Crystal record: Fe6O (P-31m)

Fe6O was derived from Ti6O (P-31m) by replacing Ti by Fe.

How was it computed?
Our DFT code relaxed the cell in r2SCAN, with our DFT code's soft PAW datasets, plane waves to 500 eV, Gaussian smearing of 0.1 eV. A copy was also relaxed with the hybrid HSE06 (our DFT code) and PBEsol (our DFT code).

Computing times, on virtual CPUs of a shared AMD EPYC server
Method | k-points | One run
r2SCAN (our DFT code) | 9×9×9 | 1.8 min on 1 CPU
PBEsol (our DFT code) | 9×9×9 | 62 s on 1 CPU
r2SCAN (our DFT code, second run) | 9×9×9 | 68 s on 1 CPU
r2SCAN-L (VASP) | 9×9×9 | not given
HSE06 (our DFT code) | 7×7×7 | 53 s on 8 CPUs
PBEsol+DMFT (w2dynamics) | 10×12×12 | not given
One run is the wall time to compute the 7-atom cell from scratch, at fixed geometry with those k-points, plus any analysis of its bands, orbitals and charges, which differs between methods. DMFT's k-points and times are for primitive cells, which can have fewer atoms, and one run covers its bands and all the iterations of its loop.

r2SCAN tends to overstate a metal's moments. HSE06 tends to make a metal's bands too wide and its moments too large, so a GGA is often nearer to measurement. The density of states is a broadened average over interpolated bands, and can be 20% or more from the value at the Fermi level itself. Bulk Fe6O was computed with parallel spins. At its relaxed geometry under PBEsol, the lower of two antiparallel starts ends about 85 meV per magnetic atom higher, and no other order was tried. That test may not hold for r2SCAN, which finds much larger moments.

What does the calculation predict?
Method | Formation energy (eV/atom) | Spin moment per atom (μB) | Volume per atom (Å³) | Density of states at E_F (states/eV per atom)
r2SCAN | −0.186 | 2.48 | 11.56 | 0.68
HSE06 | −0.256 | 2.63 | 12.16 | 0.34
PBEsol | −0.076 | 2.03 | 10.63 | 1.15

It has no band gap in r2SCAN, and the states at the Fermi level are mainly Fe d. It has none in HSE06 either. The machine-learned potential PET-OMat-S disagrees on the volume per atom, giving 13.92 Å³. Dynamical mean-field theory (PBEsol+DMFT in w2dynamics; U = 7.2 eV and J = 0.82 eV on Fe d; a static U of 8 eV on O p) describes the paramagnet at 600 K. Such results depend on U and J, and some true Mott insulators stay metals. The paramagnet is a metal whose carriers scatter strongly off the large moments of Fe, so no mass enhancement is given. It has unscreened d moments of up to 2.2 μB.

What is known of its stability?
At 0 K, PBEsol finds it unstable against strain.

Where are the atoms?
The crystal is trigonal (P-31m). Its primitive cell in JSON:
{"lattice_angstrom": [[4.574, 0.0, 0.0], [-2.287, 3.9612, 0.0], [0.0, 0.0, 4.4664]], "species": ["O", "Fe", "Fe", "Fe", "Fe", "Fe", "Fe"], "fractional": [[0.0, 0.0, 0.0], [0.3516, 0.0, 0.2622], [0.6484, 0.0, 0.7378], [0.0, 0.3516, 0.2622], [0.0, 0.6484, 0.7378], [0.6484, 0.6484, 0.2622], [0.3516, 0.3516, 0.7378]]}